Computed properties of BaScAg2Sb4 (P4mm)

BaScAg2Sb4 was derived from BaZrAg2Sb4 (P4mm; itself made from LaAgSb2 by substitution) by replacing Zr by Sc.

Method
Structure relaxed by LDA in the program VASP. Relaxed separately: the machine-learned potential PET-OMAD-S.

Computing times, on virtual CPUs of a shared server
Method | k-points | One run
LDA (VASP) | 10×10×4 | 4.4 min on 1 CPU
PET-OMAD-S | n/a | under 1 s on 1 CPU
One run is the wall time to compute the 8-atom cell from scratch, at fixed geometry with those k-points, plus any analysis of its bands, orbitals and charges, which differs between methods.

The density of states is a broadened average over interpolated bands, and can be 20% or more from the value at the Fermi level itself.

Structure
data_BaScAg2Sb4
_symmetry_space_group_name_H-M 'P4mm'
_symmetry_Int_Tables_number 99
_cell_length_a 4.328
_cell_length_b 4.328
_cell_length_c 10.617
_cell_angle_alpha 90
_cell_angle_beta 90
_cell_angle_gamma 90
loop_
_atom_site_label
_atom_site_fract_x
_atom_site_fract_y
_atom_site_fract_z
Sc1 0.5 0.5 0.2474
Ag1 0 0.5 0.0238
Sb1 0 0 0.1904
Sb2 0.5 0.5 0.8637
Sb3 0 0.5 0.4605
Ba1 0 0 0.7299

Properties
Formation energy (eV/atom): LDA gives −0.521, PET-OMAD-S gives −0.523
Volume per atom (Å³): LDA gives 24.86, PET-OMAD-S gives 25.44
Bulk modulus (GPa): PET-OMAD-S gives 55
Density of states at E_F (states/eV per atom): LDA gives 0.55

It has no band gap in LDA.

Stability
At 0 K, PET-OMAD-S finds no imaginary vibration in a supercell of 32 atoms.